Crystal record: Ge3N2 (R3m)

Ge3N2 was modelled from Zr3N2 (R3m; itself made from Hf3N2 by substitution) by replacing Zr by Ge.

How was it computed?
PBE: plane-wave DFT (VASP), gave the structure
PET-OMat-S: machine-learned potential, relaxed for itself
r2SCAN+rVV10: meta-GGA DFT (VASP), relaxed for itself
PBEsol: plane-wave DFT (Quantum ESPRESSO), relaxed for itself

Computing times, on virtual CPUs of a shared server
Method | k-points | One run
PBE (VASP) | 17×17×17 | not given
PBEsol (Quantum ESPRESSO) | 17×17×17 | 58 s on 16 CPUs
r2SCAN+rVV10 (VASP) | 17×17×17 | not given
PET-OMat-S | n/a | under 1 s on 1 CPU
One run is the wall time to compute the 5-atom cell from scratch, at fixed geometry with those k-points, plus any analysis of its bands, orbitals and charges, which differs between methods.

A machine-learned potential finds that this structure, once disturbed, distorts and gains at least 193 meV per atom. The density of states is a broadened average over interpolated bands, and can be 20% or more from the value at the Fermi level itself.

Where are the atoms?
The crystal is trigonal (R3m). Its primitive cell in POSCAR format:
Ge3N2
1.0
-1.5128 2.6202 0
1.5128 2.6202 0
1.5128 -0.8734 -8.8977
N Ge
2 3
Direct
0.718 0.641 0.077
0.0615 0.4692 0.5923
0.9843 0.0079 0.9764
0.5545 0.2227 0.3318
0.4595 0.7703 0.6892

What does the calculation predict?
Formation energy (eV/atom): PBE gives 0.426, PET-OMat-S gives 0.385, PBEsol gives 0.296
Volume per atom (Å³): PBE gives 14.11, PET-OMat-S gives 14.17, r2SCAN+rVV10 gives 13.62, PBEsol gives 13.34
Density of states at E_F (states/eV per atom): PBE gives 0.25, r2SCAN+rVV10 gives 0.23, PBEsol gives 0.23

It has no band gap in PBE, and the states at the Fermi level are mainly Ge p, N p and Ge s.

What is known of its stability?
At 0 K, PET-OMat-S finds it unstable, with imaginary vibration at the zone centre (down to 78i cm⁻¹). In PBE it is unstable against its elements.